Relaxed structures from a DFT study of Ca on C's site in SiC (F-43m)

They can include metastable forms and reference structures, such as a clean host or a free molecule. Learned potentials proposed many of the starting structures, and made any amorphous part.

A periodic cell (C35CaSi36, charge -2), relaxed in HSE06:
72
Lattice="0 -4.3567 8.7134 8.7134 0 4.3567 -4.3567 8.7134 0" pbc="T T T"
C -1.098 3.278 1.056
Ca 1.266 1.942 1.265
Si 2.22 -0.224 2.21
Si -2.188 4.358 2.229
Si 0.03 6.495 2.194
Si -0.56 2.667 2.735
C 1.069 -1.185 3.339
C -1.109 1.018 3.319
C 3.271 1.06 3.256
C 1.118 3.308 3.3
C 3.285 5.439 3.281
C -1.09 5.473 3.286
C 1.104 7.6 3.262
Si 4.368 -0.011 4.331
Si 6.552 2.15 4.344
Si 2.186 2.162 4.35
Si 0.011 -0.037 4.369
Si -2.196 2.202 4.397
Si 4.368 4.345 4.36
Si -0.045 4.356 4.39
Si -2.173 6.508 4.395
Si 2.184 6.516 4.366
Si 4.332 8.7 4.355
C 3.286 -1.087 5.403
C 1.095 1.085 5.432
C 3.272 3.257 5.429
C 1.098 5.435 5.442
C 3.248 7.572 5.444
C 5.463 1.08 5.45
C -1.097 3.252 5.514
C -3.262 5.404 5.483
C 5.436 5.435 5.459
Si 4.401 -2.152 6.52
Si 2.228 0.003 6.519
Si 6.577 -0.02 6.523
Si 0 2.16 6.547
Si 4.361 2.192 6.529
Si 2.176 4.341 6.532
Si 4.337 6.517 6.544
Si -0.015 -2.216 6.551
Si -2.196 4.319 6.585
C 1.063 -1.084 7.608
C 5.513 -1.094 7.618
C -1.092 1.059 7.618
C 3.279 1.129 7.61
C -3.276 3.217 7.628
C 1.097 3.243 7.624
C 5.397 3.267 7.642
C -1.044 5.374 7.595
C 3.259 5.418 7.633
Si 2.741 -1.689 8.153
Si 6.547 -2.19 8.711
Si 0 0.007 8.707
Si 4.386 0.006 8.663
Si -2.181 2.15 8.714
Si 2.195 2.175 8.707
Si -0.005 4.316 8.714
Si 4.338 4.34 8.733
C 5.423 -3.291 9.778
C 3.315 -1.063 9.829
C 7.627 -1.116 9.816
C 1.121 1.059 9.803
C 5.439 1.08 9.814
C -1.017 3.154 9.787
C 3.261 3.243 9.814
Si 4.365 -2.204 10.886
Si 2.216 0.036 10.909
Si 6.53 -0.021 10.885
Si 4.366 2.163 10.899
Si 2.161 4.334 10.87
C 7.564 -3.299 11.918
C 5.445 -1.109 11.983

A periodic cell (C35CaSi36), relaxed in HSE06:
72
Lattice="0 -4.3567 8.7134 8.7134 0 4.3567 -4.3567 8.7134 0" pbc="T T T"
C -1.155 3.341 1.016
Ca 1.211 1.19 1.993
Si -2.247 4.423 2.164
Si 0.077 6.484 2.164
Si 2.752 -0.579 2.648
Si -0.556 2.752 2.631
C 3.271 5.433 3.239
C 1.085 -1.092 3.289
C -1.09 1.099 3.277
C 3.312 1.081 3.296
C 1.107 3.302 3.298
C -1.087 5.45 3.252
C 1.144 7.612 3.251
Si 6.53 2.18 4.325
Si 4.357 4.365 4.329
Si 2.213 6.533 4.34
Si 0 0.014 4.381
Si 4.42 -0.034 4.386
Si 2.206 2.199 4.398
Si -0.004 4.392 4.4
Si -2.164 6.51 4.401
C 1.105 1.108 5.43
C 3.289 3.284 5.439
C 1.119 5.469 5.432
C 5.413 5.493 5.42
C 3.262 7.639 5.42
C 3.284 -1.095 5.465
C 5.471 1.105 5.455
C -1.087 3.265 5.456
C -3.272 5.431 5.452
Si -0.017 -2.168 6.504
Si 2.194 0.014 6.514
Si 6.554 0.007 6.52
Si 0.001 2.189 6.531
Si 4.361 2.186 6.532
Si -2.176 4.34 6.528
Si 2.196 4.375 6.525
Si 0.033 6.541 6.523
Si 4.341 6.572 6.514
C 1.067 -1.047 7.543
C -1.038 5.423 7.543
C 5.457 -1.078 7.607
C -1.094 1.093 7.598
C 3.275 1.087 7.606
C -3.274 3.244 7.575
C 1.109 3.269 7.601
C 5.411 3.287 7.615
C 3.272 5.471 7.612
Si 2.229 -2.141 8.513
Si 6.534 -2.164 8.692
Si 0.003 0.009 8.672
Si 4.352 -0.018 8.689
Si -2.19 2.187 8.677
Si 2.195 2.179 8.686
Si 6.5 2.202 8.739
Si 0.011 4.359 8.673
Si 4.337 4.37 8.703
C -1.024 3.214 9.728
C 5.44 -3.273 9.769
C 3.265 -1.123 9.775
C 7.613 -1.077 9.777
C 1.123 1.052 9.769
C 5.421 1.081 9.785
C 3.263 3.265 9.78
Si 4.37 -2.188 10.861
Si 2.198 -0.014 10.865
Si 6.525 0.007 10.871
Si 4.348 2.172 10.865
Si 2.182 4.356 10.856
C 7.587 -3.247 11.915
C 5.436 -1.089 11.958
Si 4.339 4.384 12.976

A periodic cell (C35CaSi36, charge +4), relaxed in DD-RSH-CAM:
72
Lattice="0 -4.3567 8.7134 8.7134 0 4.3567 -4.3567 8.7134 0" pbc="T T T"
Ca 0.179 1.126 1.098
C -1.107 3.286 1.13
Si 2.42 -0.031 2.198
Si -2.257 4.435 2.185
Si 0.033 6.505 2.16
Si -0.456 2.759 2.766
C 1.105 -1.012 3.191
C -1.096 1.12 3.286
C 3.338 1.121 3.293
C 1.136 3.323 3.338
C -1.075 5.445 3.273
C 3.283 5.443 3.264
C 1.09 7.614 3.264
Si 2.128 6.475 4.343
Si -2.17 6.568 4.344
Si 0.039 0.022 4.372
Si 4.376 -0.002 4.377
Si 2.214 2.166 4.393
Si 6.48 2.181 4.367
Si 4.374 4.353 4.353
Si 0.024 4.453 4.464
C 3.282 -1.094 5.448
C -1.061 3.26 5.439
C 3.298 3.274 5.445
C -3.249 5.459 5.428
C 5.441 5.481 5.418
C 3.263 7.633 5.406
C 1.119 1.075 5.464
C 5.448 1.093 5.46
C 1.13 5.464 5.495
Si 0.032 -2.192 6.523
Si 4.39 -2.161 6.534
Si 6.488 0.01 6.54
Si 0.043 2.166 6.546
Si 4.354 2.179 6.544
Si -2.156 4.379 6.5
Si 4.375 6.553 6.511
Si 2.203 -0.023 6.561
Si 2.23 4.35 6.55
C -3.212 3.205 7.545
C 5.475 -1.094 7.627
C -1.046 1.071 7.628
C 3.291 1.07 7.635
C 1.139 3.255 7.612
C 5.447 3.272 7.636
C -1.022 5.41 7.584
C 3.304 5.468 7.613
C 1.104 -1.173 7.704
Si 2.417 -2.158 8.68
Si 6.577 -2.172 8.707
Si 0.033 0 8.738
Si 4.388 -0.01 8.699
Si -2.135 2.157 8.701
Si 2.195 2.158 8.705
Si 0.055 4.333 8.675
Si 4.366 4.379 8.714
Si 6.474 2.185 8.784
C 5.45 -3.252 9.768
C 3.34 -1.071 9.831
C 7.669 -1.092 9.797
C 5.481 1.033 9.802
C 1.121 1.069 9.808
C -1.014 3.23 9.758
C 3.286 3.259 9.802
Si 4.371 2.076 10.798
Si 2.111 4.346 10.816
Si 4.413 -2.163 10.902
Si 2.201 0.001 10.881
Si 6.596 -0.019 10.902
C 7.613 -3.291 11.963
C 5.486 -1.075 11.983
Si 3.941 3.816 12.503

A periodic cell (C35CaSi36, charge +3, net moment 1 μB), relaxed in DD-RSH-CAM:
72
Lattice="0 -4.3567 8.7134 8.7134 0 4.3567 -4.3567 8.7134 0" pbc="T T T"
C -1.16 3.309 1.055
Si -0.225 2.181 2.167
Si -2.23 4.371 2.177
Si 0.065 6.46 2.188
Si 2.635 -0.569 2.771
C 1.076 3.195 3.17
C 1.033 -1.153 3.337
C -1.158 1.075 3.304
C 3.298 1.075 3.28
C -1.107 5.425 3.269
C 3.246 5.432 3.256
C 1.098 7.609 3.273
Si 2.16 2.183 4.33
Si 6.486 2.21 4.341
Si -0.021 4.306 4.328
Si 2.166 6.499 4.348
Si -0.039 0.01 4.37
Si 4.433 0 4.41
Si 8.482 0.001 4.36
Si 4.328 4.363 4.353
Si -2.211 6.429 4.446
C 3.251 -1.095 5.444
C 1.046 1.136 5.4
C 3.248 3.257 5.422
C 1.098 5.395 5.397
C 5.455 1.108 5.47
C -1.117 3.278 5.458
C -3.316 5.408 5.492
C 5.407 5.456 5.451
C 3.196 7.594 5.483
Si 2.146 0.104 6.444
Si -0.045 -2.175 6.523
Si -0.034 2.196 6.538
Si 4.346 2.199 6.527
Si 2.177 4.338 6.525
Si 0.071 6.513 6.472
Si 4.322 6.516 6.539
Si 6.503 -0.005 6.56
Si -2.209 4.354 6.557
C 5.429 -1.094 7.627
C 1.032 -1.024 7.552
C -1.119 1.117 7.633
C 3.256 1.099 7.61
C 1.083 3.255 7.614
C 5.421 3.275 7.627
C 3.243 5.436 7.625
C -1.066 5.451 7.603
C -3.298 3.341 7.722
Si 2.639 -1.609 8.113
Si 6.532 -2.175 8.707
Si -0.033 0.024 8.707
Si 4.415 0.078 8.715
Si -2.212 2.179 8.75
Si 2.175 2.181 8.71
Si 6.499 2.206 8.737
Si 0.059 4.343 8.707
Si 4.322 4.343 8.715
Ca 2.045 -3.271 9.798
C 5.443 -3.269 9.791
C 3.293 -1.078 9.761
C 7.592 -1.077 9.806
C 1.099 1.062 9.777
C 5.434 1.137 9.845
C -1.062 3.245 9.84
C 3.247 3.264 9.813
Si 4.417 -2.168 10.883
Si 2.171 -0.011 10.858
Si 6.519 0.022 10.903
Si 4.326 2.203 10.923
Si 2.157 4.351 10.878
C 7.548 -3.232 11.958
C 5.415 -1.065 11.975

A periodic cell (C35CaSi36, charge +2), relaxed in DD-RSH-CAM:
72
Lattice="0 -4.3567 8.7134 8.7134 0 4.3567 -4.3567 8.7134 0" pbc="T T T"
C -1.17 3.305 1.054
Si -0.226 2.17 2.154
Si -2.233 4.367 2.18
Si 0.05 6.467 2.198
Si 2.644 -0.57 2.791
C 1.066 3.193 3.167
C 1.017 -1.151 3.334
C -1.165 1.078 3.304
C 3.301 1.092 3.278
C -1.113 5.409 3.271
C 3.239 5.429 3.255
C 1.104 7.607 3.272
Si 2.157 2.185 4.325
Si 6.476 2.206 4.341
Si -0.029 4.301 4.329
Si 2.158 6.499 4.346
Si -0.043 0.01 4.368
Si 4.414 -0.008 4.396
Si 8.482 0.013 4.371
Si 4.322 4.364 4.352
Si -2.213 6.441 4.434
C 3.241 -1.096 5.444
C 1.047 1.134 5.4
C 3.242 3.262 5.42
C 1.085 5.399 5.399
C 5.443 1.103 5.468
C -1.123 3.273 5.46
C -3.315 5.409 5.492
C 5.403 5.457 5.454
C 3.191 7.595 5.478
Si -0.049 -2.173 6.526
Si 2.145 0.091 6.456
Si -0.036 2.193 6.537
Si 4.337 2.201 6.526
Si 2.168 4.34 6.525
Si 0.051 6.52 6.488
Si 4.315 6.522 6.541
Si 6.497 -0.007 6.56
Si -2.212 4.35 6.562
C 5.438 -1.094 7.628
C 1.014 -1.024 7.551
C -1.125 1.118 7.634
C 3.252 1.112 7.609
C 1.078 3.253 7.614
C 5.415 3.275 7.628
C -1.065 5.432 7.606
C 3.238 5.434 7.625
C -3.312 3.339 7.723
Si 2.639 -1.614 8.097
Si 6.527 -2.173 8.706
Si -0.04 0.02 8.707
Si 4.4 0.069 8.704
Si 2.169 2.181 8.709
Si 6.493 2.205 8.735
Si 0.048 4.335 8.708
Si 4.319 4.344 8.716
Si -2.215 2.186 8.752
Ca 2.057 -3.274 9.805
C 5.436 -3.27 9.792
C 3.292 -1.079 9.757
C 7.586 -1.077 9.806
C 1.09 1.062 9.781
C 5.424 1.136 9.842
C -1.062 3.243 9.842
C 3.242 3.265 9.812
Si 4.407 -2.161 10.882
Si 2.165 -0.019 10.854
Si 6.513 0.024 10.901
Si 4.319 2.204 10.924
Si 2.152 4.349 10.88
C 7.543 -3.234 11.958
C 5.412 -1.062 11.975

A periodic cell (C35CaSi36, charge +1, net moment 1 μB), relaxed in DD-RSH-CAM:
72
Lattice="0 -4.3567 8.7134 8.7134 0 4.3567 -4.3567 8.7134 0" pbc="T T T"
C -1.166 3.307 1.066
Si -0.16 2.195 2.186
Si -2.227 4.363 2.179
Si 0.04 6.469 2.198
Si 2.637 -0.56 2.784
C 1.061 3.262 3.238
C 1.013 -1.149 3.333
C -1.162 1.084 3.304
C 3.291 1.102 3.282
C -1.117 5.416 3.276
C 3.241 5.43 3.254
C 1.1 7.607 3.269
Si 8.551 -0.003 4.343
Si 2.149 2.205 4.334
Si 6.498 2.197 4.346
Si -0.046 0.014 4.361
Si 4.408 -0.007 4.393
Si -0.026 4.327 4.355
Si 4.325 4.364 4.352
Si -2.216 6.447 4.431
Si 2.163 6.506 4.351
C 3.238 -1.092 5.445
C 1.048 1.132 5.402
C 3.245 3.267 5.43
C 1.076 5.421 5.421
C 5.444 1.102 5.466
C -1.121 3.271 5.457
C -3.314 5.408 5.49
C 5.405 5.457 5.454
C 3.199 7.589 5.462
Si -0.051 -2.18 6.529
Si 6.519 -0.003 6.549
Si 2.143 0.086 6.46
Si -0.038 2.192 6.535
Si 4.342 2.202 6.527
Si 2.163 4.348 6.529
Si 0.044 6.529 6.498
Si 4.312 6.527 6.533
Si -2.217 4.332 6.558
C 5.445 -1.091 7.623
C 1.012 -1.026 7.553
C -1.12 1.108 7.631
C 3.249 1.115 7.606
C 1.071 3.256 7.616
C 5.417 3.274 7.629
C -1.077 5.426 7.605
C 3.24 5.435 7.627
C -3.31 3.269 7.654
Si 2.632 -1.623 8.107
Si 6.525 -2.174 8.706
Si -0.043 0.012 8.712
Si 4.398 0.061 8.694
Si -2.222 2.179 8.732
Si 2.164 2.182 8.708
Si 6.499 2.196 8.728
Si 0.031 4.339 8.711
Si 4.321 4.342 8.717
Ca 2.009 -3.263 9.813
C 5.43 -3.272 9.789
C 3.285 -1.074 9.764
C 7.589 -1.08 9.805
C 1.086 1.063 9.783
C 5.425 1.118 9.823
C -1.074 3.241 9.835
C 3.24 3.259 9.805
Si 4.397 -2.164 10.881
Si 2.158 -0.012 10.874
Si 6.511 0.018 10.897
Si 4.327 2.184 10.906
Si 2.154 4.348 10.88
C 7.543 -3.247 11.945
C 5.416 -1.07 11.977

A periodic cell (C35CaSi36, net moment 2 μB), relaxed in DD-RSH-CAM:
72
Lattice="0 -4.3567 8.7134 8.7134 0 4.3567 -4.3567 8.7134 0" pbc="T T T"
C -1.162 3.303 1.071
Si -0.142 2.196 2.189
Si 2.157 4.345 2.171
Si -2.219 4.361 2.182
Si 0.019 6.488 2.206
Si 2.652 -0.576 2.765
C 1.007 -1.144 3.323
C -1.158 1.09 3.304
C 3.286 1.103 3.277
C 1.061 3.269 3.253
C -1.112 5.399 3.276
C 3.243 5.434 3.26
C 1.108 7.609 3.27
Si 8.537 -0.01 4.335
Si 2.152 2.197 4.333
Si -0.042 0.014 4.358
Si 4.392 -0.016 4.385
Si 6.5 2.194 4.352
Si -0.029 4.328 4.361
Si 4.329 4.366 4.351
Si -2.194 6.467 4.415
Si 2.159 6.506 4.353
C 3.248 -1.091 5.445
C 1.055 1.125 5.406
C 3.249 3.27 5.428
C 1.072 5.426 5.426
C 5.443 1.099 5.467
C -1.124 3.267 5.46
C -3.308 5.417 5.485
C 5.409 5.459 5.455
C 3.196 7.588 5.46
Si -0.046 -2.178 6.532
Si 2.162 0.068 6.477
Si -0.034 2.185 6.532
Si 4.341 2.204 6.529
Si 2.163 4.351 6.523
Si 0.028 6.544 6.509
Si 4.311 6.531 6.534
Si 6.521 -0.002 6.553
Si -2.216 4.341 6.556
C 5.455 -1.091 7.626
C 1.005 -1.031 7.564
C -1.119 1.104 7.627
C 3.25 1.133 7.608
C -3.313 3.269 7.649
C 1.075 3.256 7.609
C 5.419 3.276 7.628
C -1.081 5.43 7.606
C 3.24 5.433 7.627
Si 2.643 -1.601 8.132
Si 6.527 -2.171 8.706
Si -0.041 0.01 8.717
Si 4.372 0.041 8.687
Si -2.217 2.179 8.723
Si 2.164 2.183 8.708
Si 6.496 2.192 8.73
Si 0.028 4.338 8.693
Si 4.326 4.347 8.716
Ca 1.978 -3.293 9.786
C 5.421 -3.272 9.785
C 3.28 -1.081 9.807
C 7.591 -1.082 9.805
C 1.086 1.067 9.789
C 5.42 1.114 9.819
C -1.074 3.244 9.797
C 3.24 3.263 9.805
Si 4.389 -2.163 10.893
Si 6.511 0.016 10.893
Si 4.326 2.182 10.902
Si 2.148 4.347 10.875
C 7.539 -3.249 11.94
C 5.424 -1.071 11.984

A periodic cell (C35CaSi36, charge -1, net moment 1 μB), relaxed in DD-RSH-CAM:
72
Lattice="0 -4.3567 8.7134 8.7134 0 4.3567 -4.3567 8.7134 0" pbc="T T T"
Ca 1.136 2.01 1.129
C -1.098 3.292 1.068
Si 2.208 -0.172 2.206
Si -2.189 4.368 2.237
Si 0.023 6.516 2.194
Si -0.566 2.673 2.755
C 1.069 -1.157 3.313
C -1.12 1.02 3.32
C 3.268 1.066 3.253
C 1.119 3.301 3.286
C 3.286 5.437 3.281
C -1.087 5.484 3.285
C 1.109 7.609 3.267
Si 4.373 -0.006 4.339
Si 2.184 2.168 4.345
Si 0.008 -0.026 4.371
Si 6.546 2.162 4.362
Si 4.369 4.344 4.363
Si -0.041 4.36 4.387
Si -2.17 6.526 4.383
Si 2.173 6.506 4.362
Si 4.342 8.578 4.353
C 3.289 -1.08 5.404
C 1.095 1.093 5.432
C 3.272 3.259 5.43
C 1.101 5.43 5.443
C 5.461 1.084 5.458
C -1.094 3.253 5.508
C -3.254 5.421 5.477
C 5.439 5.441 5.459
C 3.235 7.56 5.456
Si 4.408 -2.153 6.513
Si 2.234 0.02 6.517
Si 6.562 -0.022 6.535
Si 0.006 2.17 6.548
Si 4.358 2.199 6.536
Si 2.181 4.34 6.536
Si 0.008 -2.201 6.554
Si -2.181 4.326 6.573
Si 4.337 6.509 6.553
C 1.08 -1.068 7.61
C 5.512 -1.1 7.624
C -1.088 1.067 7.617
C 3.282 1.135 7.618
C -3.261 3.203 7.609
C 1.1 3.25 7.631
C 5.399 3.273 7.646
C -1.037 5.378 7.596
C 3.263 5.419 7.64
Si 2.765 -1.679 8.149
Si 6.556 -2.187 8.716
Si -0.001 0.032 8.704
Si 4.387 0.007 8.667
Si -2.172 2.146 8.713
Si 2.199 2.187 8.711
Si 0.011 4.329 8.719
Si 4.343 4.344 8.735
Si 6.509 2.202 8.759
C 5.448 -3.283 9.8
C 3.304 -1.066 9.834
C 7.637 -1.114 9.825
C 1.114 1.076 9.805
C 5.443 1.073 9.817
C -1.041 3.193 9.789
C 3.269 3.253 9.825
Si 4.367 -2.197 10.892
Si 2.212 0.034 10.911
Si 6.535 -0.021 10.891
Si 4.365 2.151 10.889
Si 2.187 4.342 10.901
C 7.628 -3.292 11.987
C 5.453 -1.109 11.988

A periodic cell (C35CaSi36, charge -2), relaxed in DD-RSH-CAM:
72
Lattice="0 -4.3567 8.7134 8.7134 0 4.3567 -4.3567 8.7134 0" pbc="T T T"
C -1.096 3.278 1.057
Ca 1.267 1.95 1.268
Si 2.22 -0.23 2.21
Si -2.188 4.359 2.227
Si 0.03 6.495 2.193
Si -0.562 2.667 2.737
C 1.067 -1.185 3.338
C -1.111 1.018 3.319
C 3.267 1.06 3.252
C 1.118 3.31 3.299
C 3.286 5.438 3.281
C -1.091 5.474 3.286
C 1.104 7.6 3.262
Si 4.366 -0.011 4.33
Si 6.553 2.15 4.345
Si 2.184 2.163 4.35
Si 0.009 -0.037 4.37
Si -2.198 2.201 4.4
Si 4.368 4.344 4.36
Si -0.045 4.357 4.391
Si -2.173 6.509 4.396
Si 2.184 6.514 4.366
Si 4.33 8.693 4.356
C 3.285 -1.086 5.405
C 1.094 1.086 5.432
C 5.462 1.081 5.449
C 3.271 3.256 5.429
C 1.097 5.434 5.442
C 3.247 7.57 5.446
C -1.097 3.251 5.513
C -3.261 5.404 5.482
C 5.436 5.434 5.459
Si -0.014 -2.216 6.55
Si 4.402 -2.152 6.517
Si 2.226 0.006 6.518
Si 6.576 -0.02 6.523
Si 0 2.161 6.547
Si 4.36 2.193 6.529
Si 2.176 4.341 6.532
Si 4.335 6.516 6.544
Si -2.195 4.319 6.583
C 1.064 -1.085 7.609
C 5.512 -1.094 7.618
C -1.091 1.058 7.617
C 3.279 1.128 7.611
C -3.275 3.217 7.628
C 1.097 3.243 7.625
C 5.399 3.267 7.641
C -1.043 5.374 7.594
C 3.259 5.417 7.634
Si 2.743 -1.688 8.152
Si 6.548 -2.19 8.712
Si 0.001 0.009 8.708
Si 4.386 0.008 8.664
Si -2.18 2.148 8.714
Si 2.196 2.176 8.708
Si -0.004 4.318 8.714
Si 4.338 4.339 8.733
C 5.424 -3.292 9.779
C 3.314 -1.063 9.828
C 7.627 -1.116 9.816
C 1.122 1.061 9.803
C 5.438 1.08 9.815
C -1.017 3.154 9.785
C 3.262 3.243 9.815
Si 4.365 -2.204 10.885
Si 2.217 0.038 10.908
Si 6.53 -0.022 10.885
Si 4.365 2.163 10.9
Si 2.163 4.335 10.87
C 7.568 -3.3 11.92
C 5.446 -1.11 11.984

A periodic cell (C35CaSi36), relaxed in DD-RSH-CAM:
72
Lattice="0 -4.3567 8.7134 8.7134 0 4.3567 -4.3567 8.7134 0" pbc="T T T"
C -1.155 3.34 1.016
Ca 1.211 1.19 1.997
Si -2.249 4.424 2.163
Si 0.078 6.484 2.164
Si 2.754 -0.583 2.65
Si -0.559 2.755 2.634
C 3.271 5.433 3.239
C 1.084 -1.091 3.289
C -1.088 1.099 3.277
C 3.312 1.08 3.295
C 1.106 3.302 3.297
C -1.087 5.45 3.251
C 1.145 7.613 3.251
Si 6.53 2.18 4.325
Si 4.356 4.365 4.329
Si 2.214 6.533 4.34
Si 0.001 0.015 4.382
Si 4.42 -0.034 4.386
Si 2.207 2.2 4.4
Si -0.003 4.393 4.402
Si -2.164 6.509 4.402
C 1.105 1.108 5.431
C 3.289 3.284 5.439
C 1.12 5.471 5.432
C 5.412 5.493 5.42
C 3.264 7.64 5.42
C 3.284 -1.095 5.465
C 5.471 1.105 5.456
C -1.086 3.264 5.456
C -3.271 5.43 5.452
Si -0.017 -2.168 6.503
Si 2.194 0.014 6.514
Si 6.555 0.008 6.521
Si 0.001 2.189 6.532
Si 4.36 2.186 6.533
Si -2.175 4.339 6.527
Si 2.196 4.376 6.526
Si 0.034 6.542 6.522
Si 4.341 6.572 6.514
C 1.065 -1.048 7.543
C -1.038 5.423 7.542
C 5.457 -1.079 7.607
C -1.094 1.093 7.598
C 3.275 1.087 7.606
C -3.274 3.243 7.575
C 1.109 3.269 7.601
C 5.412 3.287 7.615
C 3.272 5.471 7.613
Si 2.231 -2.14 8.511
Si 6.534 -2.164 8.691
Si 0.003 0.009 8.673
Si 4.351 -0.018 8.688
Si -2.19 2.186 8.677
Si 2.195 2.18 8.686
Si 6.501 2.201 8.74
Si 0.011 4.36 8.673
Si 4.337 4.37 8.703
C -1.024 3.214 9.727
C 5.44 -3.274 9.769
C 3.265 -1.124 9.776
C 7.613 -1.077 9.777
C 1.123 1.052 9.768
C 5.42 1.08 9.785
C 3.263 3.265 9.78
Si 4.37 -2.189 10.861
Si 2.198 -0.014 10.865
Si 6.526 0.007 10.871
Si 4.347 2.171 10.865
Si 2.182 4.357 10.854
C 7.587 -3.246 11.913
C 5.436 -1.089 11.958
Si 4.338 4.385 12.973

A periodic cell (C35CaSi36, charge +3, atomic moments summing to 0.4 μB), relaxed in r2SCAN:
72
Lattice="0 -4.3567 8.7134 8.7134 0 4.3567 -4.3567 8.7134 0" pbc="T T T"
Ca 0.157 1.095 1.091
C -1.119 3.288 1.115
Si 2.405 -0.002 2.174
Si -2.249 4.422 2.192
Si 0.023 6.511 2.165
Si -0.458 2.753 2.753
C 1.107 -1.005 3.189
C -1.109 1.11 3.29
C 3.334 1.121 3.295
C 1.141 3.322 3.34
C 3.28 5.435 3.264
C -1.086 5.462 3.271
C 1.076 7.613 3.264
Si 2.125 6.481 4.342
Si -2.17 6.574 4.343
Si 0.031 0.023 4.367
Si 4.369 -0.004 4.377
Si 2.21 2.169 4.39
Si 6.477 2.187 4.362
Si 0.007 4.435 4.446
Si 4.37 4.355 4.356
C 3.293 3.274 5.447
C -3.256 5.46 5.428
C 5.438 5.48 5.424
C 3.241 7.621 5.423
C 3.277 -1.091 5.454
C 1.111 1.076 5.466
C 5.444 1.093 5.459
C -1.073 3.264 5.465
C 1.112 5.46 5.487
Si 0.025 -2.192 6.53
Si 4.382 -2.164 6.537
Si 6.481 0.004 6.545
Si 4.348 2.181 6.546
Si -2.163 4.379 6.516
Si 2.219 4.355 6.544
Si 4.371 6.557 6.514
Si 2.198 -0.026 6.565
Si 0.031 2.171 6.552
C 5.464 -1.093 7.632
C -1.052 1.072 7.632
C 3.285 1.07 7.636
C -3.217 3.212 7.559
C 1.135 3.257 7.613
C 5.43 3.273 7.634
C -1.027 5.415 7.591
C 3.294 5.472 7.613
C 1.103 -1.171 7.703
Si 2.394 -2.186 8.713
Si 6.569 -2.171 8.709
Si 0.026 -0.006 8.738
Si 4.383 -0.007 8.707
Si -2.143 2.162 8.705
Si 2.19 2.158 8.705
Si 0.053 4.334 8.675
Si 4.355 4.376 8.708
Si 6.484 2.197 8.773
C 5.447 -3.254 9.771
C 3.334 -1.073 9.832
C 7.662 -1.089 9.8
C 5.474 1.045 9.8
C 1.113 1.067 9.813
C -1.022 3.238 9.76
C 3.275 3.258 9.794
Si 4.368 2.089 10.81
Si 2.113 4.342 10.825
Si 4.41 -2.162 10.905
Si 2.2 -0.004 10.886
Si 6.587 -0.009 10.901
C 7.593 -3.284 11.958
C 5.479 -1.071 11.981
Si 3.903 3.799 12.5
